Relaxed structures: Hg3ZnSe2Te2

In Hg3ZnSe2Te2, a fraction x of the Se atoms was replaced by S. Every composition used one cell of 8 atoms with 2 of these sites, and the atoms and the lattice relaxed.

Hg3ZnSe2Te2 (Amm2), relaxed in WC (GPAW):
{"group": "Amm2", "cell": {"a": 4.379, "b": 8.836, "c": 12.415}, "sites": [["Hg", "2b", 0.5, 0, 0.4956], ["Hg", "4d", 0, 0.2458, 0.7582], ["Se", "2a", 0, 0, 0.374], ["Se", "2a", 0, 0, 0.8867], ["Te", "4e", 0.5, 0.238, 0.1183], ["Zn", "2b", 0.5, 0, 0.9908]]}

Hg3ZnSe2Te2 (Amm2), relaxed in OFR2 (VASP):
{"group": "Amm2", "cell": {"a": 4.376, "b": 8.843, "c": 12.42}, "sites": [["Hg", "2b", 0.5, 0, 0.4947], ["Hg", "4d", 0, 0.2448, 0.7585], ["Se", "2a", 0, 0, 0.3732], ["Se", "2a", 0, 0, 0.8875], ["Te", "4e", 0.5, 0.2385, 0.1181], ["Zn", "2b", 0.5, 0, 0.9915]]}

Hg3ZnSe2Te2 (Amm2), relaxed in r2SCAN+D3(BJ)-ATM (our DFT code):
{"group": "Amm2", "cell": {"a": 4.386, "b": 8.862, "c": 12.446}, "sites": [["Hg", "2b", 0.5, 0, 0.4948], ["Hg", "4d", 0, 0.2451, 0.7586], ["Se", "2a", 0, 0, 0.3734], ["Se", "2a", 0, 0, 0.8871], ["Te", "4e", 0.5, 0.2386, 0.1182], ["Zn", "2b", 0.5, 0, 0.991]]}

Hg3ZnSe2Te2 (Amm2), relaxed in PBE0 (our DFT code):
{"group": "Amm2", "cell": {"a": 4.436, "b": 8.857, "c": 12.428}, "sites": [["Hg", "2b", 0.5, 0, 0.4961], ["Hg", "4d", 0, 0.2479, 0.7572], ["Se", "2a", 0, 0, 0.3759], ["Se", "2a", 0, 0, 0.8848], ["Te", "4e", 0.5, 0.2384, 0.1195], ["Zn", "2b", 0.5, 0, 0.9898]]}

Hg3ZnSe2Te2 (Amm2), relaxed in HSE06 (our DFT code):
{"group": "Amm2", "cell": {"a": 4.442, "b": 8.863, "c": 12.434}, "sites": [["Hg", "2b", 0.5, 0, 0.4965], ["Hg", "4d", 0, 0.2484, 0.7572], ["Se", "2a", 0, 0, 0.3762], ["Se", "2a", 0, 0, 0.8844], ["Te", "4e", 0.5, 0.2382, 0.1195], ["Zn", "2b", 0.5, 0, 0.9894]]}

Hg3ZnSe2Te2 (Amm2), relaxed in LDA (CP2K):
{"group": "Amm2", "cell": {"a": 4.342, "b": 8.76, "c": 12.308}, "sites": [["Hg", "2b", 0.5, 0, 0.4936], ["Hg", "4d", 0, 0.2449, 0.7592], ["Se", "2a", 0, 0, 0.3733], ["Se", "2a", 0, 0, 0.887], ["Te", "4e", 0.5, 0.2387, 0.1184], ["Zn", "2b", 0.5, 0, 0.991]]}

Hg3ZnSeSTe2 (Amm2), relaxed in PBEsol (our DFT code):
{"group": "Amm2", "cell": {"a": 4.327, "b": 8.728, "c": 12.268}, "sites": [["Hg", "2b", 0.5, 0, 0.4891], ["Hg", "4d", 0, 0.2458, 0.2617], ["S", "2a", 0, 0, 0.3755], ["Se", "2a", 0, 0, 0.8852], ["Te", "4e", 0.5, 0.2394, 0.1183], ["Zn", "2b", 0.5, 0, 0.9901]]}

Hg3ZnSeSTe2 (Amm2), relaxed in WC (GPAW):
{"group": "Amm2", "cell": {"a": 4.334, "b": 8.749, "c": 12.286}, "sites": [["Hg", "2b", 0.5, 0, 0.4897], ["Hg", "4d", 0, 0.2463, 0.2613], ["S", "2a", 0, 0, 0.3753], ["Se", "2a", 0, 0, 0.8858], ["Te", "4e", 0.5, 0.2389, 0.118], ["Zn", "2b", 0.5, 0, 0.9905]]}

Hg3ZnSeSTe2 (Amm2), relaxed in OFR2 (VASP):
{"group": "Amm2", "cell": {"a": 4.334, "b": 8.757, "c": 12.287}, "sites": [["Hg", "2b", 0.5, 0, 0.4903], ["Hg", "4d", 0, 0.2464, 0.2614], ["S", "2a", 0, 0, 0.3755], ["Se", "2a", 0, 0, 0.8857], ["Te", "4e", 0.5, 0.2385, 0.1179], ["Zn", "2b", 0.5, 0, 0.9898]]}

Hg3ZnSeSTe2 (Amm2), relaxed in r2SCAN+D3(BJ)-ATM (our DFT code):
{"group": "Amm2", "cell": {"a": 4.343, "b": 8.775, "c": 12.312}, "sites": [["Hg", "2b", 0.5, 0, 0.4892], ["Hg", "4d", 0, 0.2466, 0.2617], ["S", "2a", 0, 0, 0.3749], ["Se", "2a", 0, 0, 0.886], ["Te", "4e", 0.5, 0.2394, 0.1181], ["Zn", "2b", 0.5, 0, 0.9904]]}

Hg3ZnSeSTe2 (Amm2), relaxed in PBE0 (our DFT code):
{"group": "Amm2", "cell": {"a": 4.39, "b": 8.776, "c": 12.287}, "sites": [["Hg", "2b", 0.5, 0, 0.4919], ["Hg", "4d", 0, 0.2441, 0.2602], ["S", "2a", 0, 0, 0.377], ["Se", "2a", 0, 0, 0.8836], ["Te", "4e", 0.5, 0.2385, 0.1192], ["Zn", "2b", 0.5, 0, 0.9885]]}

Hg3ZnSeSTe2 (Amm2), relaxed in HSE06 (our DFT code):
{"group": "Amm2", "cell": {"a": 4.395, "b": 8.783, "c": 12.295}, "sites": [["Hg", "2b", 0.5, 0, 0.4921], ["Hg", "4d", 0, 0.2439, 0.2602], ["S", "2a", 0, 0, 0.3771], ["Se", "2a", 0, 0, 0.8835], ["Te", "4e", 0.5, 0.2384, 0.1192], ["Zn", "2b", 0.5, 0, 0.9883]]}

Hg3ZnSeSTe2 (Amm2), relaxed in LDA (CP2K):
{"group": "Amm2", "cell": {"a": 4.296, "b": 8.669, "c": 12.181}, "sites": [["Hg", "2b", 0.5, 0, 0.4875], ["Hg", "4d", 0, 0.2471, 0.2623], ["S", "2a", 0, 0, 0.3746], ["Se", "2a", 0, 0, 0.8861], ["Te", "4e", 0.5, 0.2398, 0.1182], ["Zn", "2b", 0.5, 0, 0.9908]]}

Hg3ZnS2Te2 (Amm2), relaxed in PBEsol (our DFT code):
{"group": "Amm2", "cell": {"a": 4.267, "b": 8.66, "c": 12.136}, "sites": [["Hg", "2b", 0.5, 0, 0.4891], ["Hg", "4d", 0, 0.2456, 0.7652], ["S", "2a", 0, 0, 0.3734], ["S", "2a", 0, 0, 0.8867], ["Te", "4e", 0.5, 0.2383, 0.118], ["Zn", "2b", 0.5, 0, 0.9844]]}

Hg3ZnS2Te2 (Amm2), relaxed in WC (GPAW):
{"group": "Amm2", "cell": {"a": 4.273, "b": 8.684, "c": 12.15}, "sites": [["Hg", "2b", 0.5, 0, 0.4898], ["Hg", "4d", 0, 0.2454, 0.7648], ["S", "2a", 0, 0, 0.3733], ["S", "2a", 0, 0, 0.8872], ["Te", "4e", 0.5, 0.2378, 0.1177], ["Zn", "2b", 0.5, 0, 0.9848]]}

Hg3ZnS2Te2 (Amm2), relaxed in OFR2 (VASP):
{"group": "Amm2", "cell": {"a": 4.276, "b": 8.699, "c": 12.158}, "sites": [["Hg", "2b", 0.5, 0, 0.4885], ["Hg", "4d", 0, 0.2438, 0.7648], ["S", "2a", 0, 0, 0.372], ["S", "2a", 0, 0, 0.8885], ["Te", "4e", 0.5, 0.2388, 0.1176], ["Zn", "2b", 0.5, 0, 0.9861]]}

Hg3ZnS2Te2 (Amm2), relaxed in r2SCAN+D3(BJ)-ATM (our DFT code):
{"group": "Amm2", "cell": {"a": 4.283, "b": 8.714, "c": 12.172}, "sites": [["Hg", "2b", 0.5, 0, 0.4885], ["Hg", "4d", 0, 0.2443, 0.7652], ["S", "2a", 0, 0, 0.3723], ["S", "2a", 0, 0, 0.888], ["Te", "4e", 0.5, 0.2388, 0.1177], ["Zn", "2b", 0.5, 0, 0.9854]]}

Hg3ZnS2Te2 (Amm2), relaxed in PBE0 (our DFT code):
{"group": "Amm2", "cell": {"a": 4.339, "b": 8.7, "c": 12.155}, "sites": [["Hg", "2b", 0.5, 0, 0.4906], ["Hg", "4d", 0, 0.2476, 0.7632], ["S", "2a", 0, 0, 0.3753], ["S", "2a", 0, 0, 0.8853], ["Te", "4e", 0.5, 0.2381, 0.1191], ["Zn", "2b", 0.5, 0, 0.984]]}

Hg3ZnS2Te2 (Amm2), relaxed in HSE06 (our DFT code):
{"group": "Amm2", "cell": {"a": 4.343, "b": 8.705, "c": 12.165}, "sites": [["Hg", "2b", 0.5, 0, 0.4909], ["Hg", "4d", 0, 0.2479, 0.7632], ["S", "2a", 0, 0, 0.3755], ["S", "2a", 0, 0, 0.8851], ["Te", "4e", 0.5, 0.238, 0.1192], ["Zn", "2b", 0.5, 0, 0.9837]]}

Hg3ZnS2Te2 (Amm2), relaxed in LDA (CP2K):
{"group": "Amm2", "cell": {"a": 4.236, "b": 8.602, "c": 12.041}, "sites": [["Hg", "2b", 0.5, 0, 0.4868], ["Hg", "4d", 0, 0.2437, 0.7659], ["S", "2a", 0, 0, 0.3719], ["S", "2a", 0, 0, 0.8883], ["Te", "4e", 0.5, 0.2391, 0.1179], ["Zn", "2b", 0.5, 0, 0.9855]]}
